Relaxed structures: CuSn2GaO4

A uniaxial stress strained CuSn2GaO4 along [001]. Positive strain is tensile. Indices refer to the conventional cell of the ordered crystal (C2/m). The atoms and the rest of the lattice relaxed, so that the only stress is the imposed one.

CuSn2GaO4 (C2/m), relaxed in HSE12s (our DFT code):
{"group": "C2/m", "cell": {"a": 11.843, "b": 3.218, "c": 6.128, "beta": 104.02}, "sites": [["Cu", "2c", 0, 0, 0.5], ["Ga", "2b", 0, 0.5, 0], ["O", "4i", 0.0381, 0, 0.2195], ["O", "4i", 0.1639, 0.5, 0.0255], ["Sn", "4i", 0.2281, 0, 0.2463]]}

CuSn2GaO4 (C2/m), relaxed in optB88-vdW (SIESTA):
{"group": "C2/m", "cell": {"a": 12.065, "b": 3.326, "c": 6.188, "beta": 105.49}, "sites": [["Cu", "2c", 0, 0, 0.5], ["Ga", "2b", 0, 0.5, 0], ["O", "4i", 0.0384, 0, 0.2243], ["O", "4i", 0.1646, 0.5, 0.0249], ["Sn", "4i", 0.2362, 0, 0.2552]]}

CuSn2GaO4 (C2/m), +1% uniaxial strain along [001], relaxed in HSE06 (our DFT code):
{"group": "C2/m", "cell": {"a": 11.885, "b": 3.234, "c": 6.206, "beta": 103.44}, "sites": [["Cu", "2c", 0, 0, 0.5], ["Ga", "2b", 0, 0.5, 0], ["O", "4i", 0.0361, 0, 0.2196], ["O", "4i", 0.1638, 0.5, 0.0256], ["Sn", "4i", 0.2272, 0, 0.2454]]}

CuSn2GaO4 (C2/m), +1% uniaxial strain along [001], relaxed in PBEsol (our DFT code):
{"group": "C2/m", "cell": {"a": 11.723, "b": 3.231, "c": 6.116, "beta": 106.13}, "sites": [["Cu", "2c", 0, 0, 0.5], ["Ga", "2b", 0, 0.5, 0], ["O", "4i", 0.0392, 0, 0.2257], ["O", "4i", 0.1664, 0.5, 0.0277], ["Sn", "4i", 0.24, 0, 0.2568]]}

CuSn2GaO4 (C2/m), +1% uniaxial strain along [001], relaxed in r2SCAN (our DFT code):
{"group": "C2/m", "cell": {"a": 11.778, "b": 3.229, "c": 6.162, "beta": 105.01}, "sites": [["Cu", "2c", 0, 0, 0.5], ["Ga", "2b", 0, 0.5, 0], ["O", "4i", 0.038, 0, 0.2227], ["O", "4i", 0.1653, 0.5, 0.0267], ["Sn", "4i", 0.2348, 0, 0.2512]]}

CuSn2GaO4 (C2/m), +1% uniaxial strain along [001], relaxed in HSE12s (our DFT code):
{"group": "C2/m", "cell": {"a": 11.814, "b": 3.214, "c": 6.191, "beta": 103.69}, "sites": [["Cu", "2c", 0, 0, 0.5], ["Ga", "2b", 0, 0.5, 0], ["O", "4i", 0.0371, 0, 0.219], ["O", "4i", 0.164, 0.5, 0.0259], ["Sn", "4i", 0.2273, 0, 0.2448]]}

CuSn2GaO4 (C2/m), +1% uniaxial strain along [001], relaxed in optB88-vdW (SIESTA):
{"group": "C2/m", "cell": {"a": 12.024, "b": 3.321, "c": 6.25, "beta": 105.03}, "sites": [["Cu", "2c", 0, 0, 0.5], ["Ga", "2b", 0, 0.5, 0], ["O", "4i", 0.0372, 0, 0.2237], ["O", "4i", 0.1648, 0.5, 0.0254], ["Sn", "4i", 0.2352, 0, 0.2536]]}

CuSn2GaO4 (C2/m), +2% uniaxial strain along [001], relaxed in HSE06 (our DFT code):
{"group": "C2/m", "cell": {"a": 11.859, "b": 3.23, "c": 6.27, "beta": 103.08}, "sites": [["Cu", "2c", 0, 0, 0.5], ["Ga", "2b", 0, 0.5, 0], ["O", "4i", 0.0351, 0, 0.2192], ["O", "4i", 0.1638, 0.5, 0.026], ["Sn", "4i", 0.2263, 0, 0.2439]]}

CuSn2GaO4 (C2/m), +2% uniaxial strain along [001], relaxed in PBEsol (our DFT code):
{"group": "C2/m", "cell": {"a": 11.687, "b": 3.227, "c": 6.176, "beta": 105.82}, "sites": [["Cu", "2c", 0, 0, 0.5], ["Ga", "2b", 0, 0.5, 0], ["O", "4i", 0.0383, 0, 0.2254], ["O", "4i", 0.1665, 0.5, 0.0281], ["Sn", "4i", 0.2392, 0, 0.2554]]}

CuSn2GaO4 (C2/m), +2% uniaxial strain along [001], relaxed in r2SCAN (our DFT code):
{"group": "C2/m", "cell": {"a": 11.749, "b": 3.224, "c": 6.224, "beta": 104.66}, "sites": [["Cu", "2c", 0, 0, 0.5], ["Ga", "2b", 0, 0.5, 0], ["O", "4i", 0.037, 0, 0.2223], ["O", "4i", 0.1653, 0.5, 0.027], ["Sn", "4i", 0.2339, 0, 0.2496]]}

CuSn2GaO4 (C2/m), +2% uniaxial strain along [001], relaxed in HSE12s (our DFT code):
{"group": "C2/m", "cell": {"a": 11.786, "b": 3.21, "c": 6.253, "beta": 103.38}, "sites": [["Cu", "2c", 0, 0, 0.5], ["Ga", "2b", 0, 0.5, 0], ["O", "4i", 0.0361, 0, 0.2185], ["O", "4i", 0.164, 0.5, 0.0263], ["Sn", "4i", 0.2266, 0, 0.2433]]}

CuSn2GaO4 (C2/m), +2% uniaxial strain along [001], relaxed in optB88-vdW (SIESTA):
{"group": "C2/m", "cell": {"a": 11.986, "b": 3.317, "c": 6.313, "beta": 104.65}, "sites": [["Cu", "2c", 0, 0, 0.5], ["Ga", "2b", 0, 0.5, 0], ["O", "4i", 0.0361, 0, 0.2232], ["O", "4i", 0.1649, 0.5, 0.0259], ["Sn", "4i", 0.2344, 0, 0.2522]]}

CuSn2GaO4 (C2/m), +3% uniaxial strain along [001], relaxed in HSE06 (our DFT code):
{"group": "C2/m", "cell": {"a": 11.834, "b": 3.226, "c": 6.333, "beta": 102.78}, "sites": [["Cu", "2c", 0, 0, 0.5], ["Ga", "2b", 0, 0.5, 0], ["O", "4i", 0.0341, 0, 0.2189], ["O", "4i", 0.1638, 0.5, 0.0264], ["Sn", "4i", 0.2254, 0, 0.2425]]}

CuSn2GaO4 (C2/m), +3% uniaxial strain along [001], relaxed in PBEsol (our DFT code):
{"group": "C2/m", "cell": {"a": 11.657, "b": 3.223, "c": 6.237, "beta": 105.45}, "sites": [["Cu", "2c", 0, 0, 0.5], ["Ga", "2b", 0, 0.5, 0], ["O", "4i", 0.0373, 0, 0.225], ["O", "4i", 0.1665, 0.5, 0.0284], ["Sn", "4i", 0.2381, 0, 0.2538]]}

CuSn2GaO4 (C2/m), +3% uniaxial strain along [001], relaxed in r2SCAN (our DFT code):
{"group": "C2/m", "cell": {"a": 11.724, "b": 3.219, "c": 6.286, "beta": 104.31}, "sites": [["Cu", "2c", 0, 0, 0.5], ["Ga", "2b", 0, 0.5, 0], ["O", "4i", 0.036, 0, 0.2219], ["O", "4i", 0.1652, 0.5, 0.0272], ["Sn", "4i", 0.233, 0, 0.248]]}

CuSn2GaO4 (C2/m), +3% uniaxial strain along [001], relaxed in HSE12s (our DFT code):
{"group": "C2/m", "cell": {"a": 11.757, "b": 3.206, "c": 6.316, "beta": 103.17}, "sites": [["Cu", "2c", 0, 0, 0.5], ["Ga", "2b", 0, 0.5, 0], ["O", "4i", 0.0354, 0, 0.2181], ["O", "4i", 0.1641, 0.5, 0.0268], ["Sn", "4i", 0.226, 0, 0.242]]}

CuSn2GaO4 (C2/m), +3% uniaxial strain along [001], relaxed in optB88-vdW (SIESTA):
{"group": "C2/m", "cell": {"a": 11.931, "b": 3.313, "c": 6.376, "beta": 104.45}, "sites": [["Cu", "2c", 0, 0, 0.5], ["Ga", "2b", 0, 0.5, 0], ["O", "4i", 0.0352, 0, 0.2231], ["O", "4i", 0.1653, 0.5, 0.0268], ["Sn", "4i", 0.2343, 0, 0.2512]]}

CuSn2GaO4 (C2/m), +3% uniaxial strain along [001], other dimensions held, relaxed in HSE06 (our DFT code):
{"group": "C2/m", "cell": {"a": 11.937, "b": 3.239, "c": 6.328, "beta": 104.31}, "sites": [["Cu", "2c", 0, 0, 0.5], ["Ga", "2b", 0, 0.5, 0], ["O", "4i", 0.0363, 0, 0.2206], ["O", "4i", 0.1633, 0.5, 0.0271], ["Sn", "4i", 0.226, 0, 0.2438]]}

CuSn2GaO4 (C2/m), +3% uniaxial strain along [001], other dimensions held, relaxed in PBEsol (our DFT code):
{"group": "C2/m", "cell": {"a": 11.79, "b": 3.236, "c": 6.237, "beta": 106.9}, "sites": [["Cu", "2c", 0, 0, 0.5], ["Ga", "2b", 0, 0.5, 0], ["O", "4i", 0.039, 0, 0.2267], ["O", "4i", 0.166, 0.5, 0.0283], ["Sn", "4i", 0.2388, 0, 0.2545]]}

CuSn2GaO4 (C2/m), +3% uniaxial strain along [001], other dimensions held, relaxed in r2SCAN (our DFT code):
{"group": "C2/m", "cell": {"a": 11.835, "b": 3.234, "c": 6.284, "beta": 105.83}, "sites": [["Cu", "2c", 0, 0, 0.5], ["Ga", "2b", 0, 0.5, 0], ["O", "4i", 0.038, 0, 0.2236], ["O", "4i", 0.1649, 0.5, 0.0276], ["Sn", "4i", 0.2338, 0, 0.2491]]}

CuSn2GaO4 (C2/m), +3% uniaxial strain along [001], other dimensions held, relaxed in HSE12s (our DFT code):
{"group": "C2/m", "cell": {"a": 11.867, "b": 3.218, "c": 6.312, "beta": 104.53}, "sites": [["Cu", "2c", 0, 0, 0.5], ["Ga", "2b", 0, 0.5, 0], ["O", "4i", 0.0372, 0, 0.2195], ["O", "4i", 0.1635, 0.5, 0.0274], ["Sn", "4i", 0.2261, 0, 0.2431]]}

CuSn2GaO4 (C2/m), +3% uniaxial strain along [001], other dimensions held, relaxed in optB88-vdW (SIESTA):
{"group": "C2/m", "cell": {"a": 12.085, "b": 3.326, "c": 6.373, "beta": 106.03}, "sites": [["Cu", "2c", 0, 0, 0.5], ["Ga", "2b", 0, 0.5, 0], ["O", "4i", 0.0375, 0, 0.2251], ["O", "4i", 0.1645, 0.5, 0.0259], ["Sn", "4i", 0.235, 0, 0.2516]]}
